Relaxed structures: ZrNbCN

The amount of B in ZrNbCN was varied, by putting it in place of one C atom in cells of 28 and 16 atoms. In each cell the atoms and the lattice relaxed.

B substituting for C in ZrNbCN (R3m), 14.3% B, relaxed in PBEsol (Quantum ESPRESSO):
{"group": "R3", "cell": {"a": 8.444, "c": 15.725}, "sites": [["B", "3a", 0, 0, 0.4249], ["C", "9b", 0.0473, 0.81, 0.0919], ["C", "9b", 0.1429, 0.4293, 0.4252], ["N", "3a", 0, 0, 0.931], ["N", "9b", 0.049, 0.8103, 0.5978], ["N", "9b", 0.1443, 0.428, 0.9312], ["Nb", "3a", 0, 0, 0.6808], ["Nb", "9b", 0.0482, 0.8084, 0.3464], ["Nb", "9b", 0.1425, 0.4288, 0.6811], ["Zr", "3a", 0, 0, 0.1774], ["Zr", "9b", 0.0467, 0.8089, 0.8432], ["Zr", "9b", 0.1407, 0.4257, 0.1784]]}

B substituting for C in ZrNbCN (R3m), 25% B, relaxed in PBEsol (Quantum ESPRESSO):
{"group": "R3m", "cell": {"a": 6.395, "c": 15.75}, "sites": [["B", "3a", 0, 0, 0.0039], ["C", "9b", 0.167, 0.3339, 0.3367], ["N", "3a", 0, 0, 0.4972], ["N", "9b", 0.167, 0.3339, 0.8307], ["Nb", "3a", 0, 0, 0.7472], ["Nb", "9b", 0.1675, 0.3351, 0.0823], ["Zr", "3a", 0, 0, 0.2523], ["Zr", "9b", 0.0028, 0.5014, 0.2502]]}
